Computed properties of Ta3Pt3Cu4 (P3m1)

Ta3Pt3Cu4 was built from Ti3Co3Cu4 (P3m1; itself made from Ti by substitution) by replacing Ti by Ta, then replacing Co by Pt.

How was it computed?
VASP relaxed the cell in r2SCAN, with PBE PAW potentials (Cu, Ta_pv, Pt), a 500 eV cutoff, Gaussian smearing of 0.1 eV. A copy was also relaxed with PBEsol (VASP) and the machine-learned potential MACE-MPA-0.

Computing times, on virtual CPUs of a shared Intel Xeon server
Method | k-points | One run
r2SCAN (VASP) | 13×13×2 | not given
r2SCAN (GPAW) | 13×13×2 | 10 min on 8 CPUs
PBEsol (VASP) | 13×13×2 | not given
r2SCAN-L (VASP) | 13×13×2 | not given
MACE-MPA-0 | n/a | 1 s on 1 CPU
One run is the wall time to compute the 10-atom cell from scratch, at fixed geometry with those k-points, plus any analysis of its bands, orbitals and charges, which differs between methods.

The density of states is a broadened average over interpolated bands, and can be 20% or more from the value at the Fermi level itself.

Where are the atoms?
The crystal is trigonal (P3m1). Its primitive cell in extended XYZ format, in Å:
10
Lattice="2.7922 0 0 -1.3961 2.4181 0 0 0 22.1945" pbc="T T T"
Ta 0 1.612 0.999
Ta 0 1.612 9.97
Ta 0 1.612 14.533
Pt 1.396 0.806 3.213
Pt 0 1.612 5.654
Pt 0 1.612 18.862
Cu 1.396 0.806 7.761
Cu 1.396 0.806 12.253
Cu 1.396 0.806 16.744
Cu 1.396 0.806 20.985

What does the calculation predict?
Formation energy (eV/atom): r2SCAN gives 0.005, PBEsol gives 0.007, MACE-MPA-0 gives −0.011
Volume per atom (Å³): r2SCAN gives 14.99, PBEsol gives 14.68, MACE-MPA-0 gives 15.15
Bulk modulus (GPa): MACE-MPA-0 gives 177
Density of states at E_F (states/eV per atom): r2SCAN gives 0.51, PBEsol gives 0.57

It has no band gap in r2SCAN, and the states at the Fermi level are mainly Ta d and Pt d.

What is known of its stability?
At 0 K, MACE-MPA-0 finds no imaginary vibration in a supercell of 40 atoms.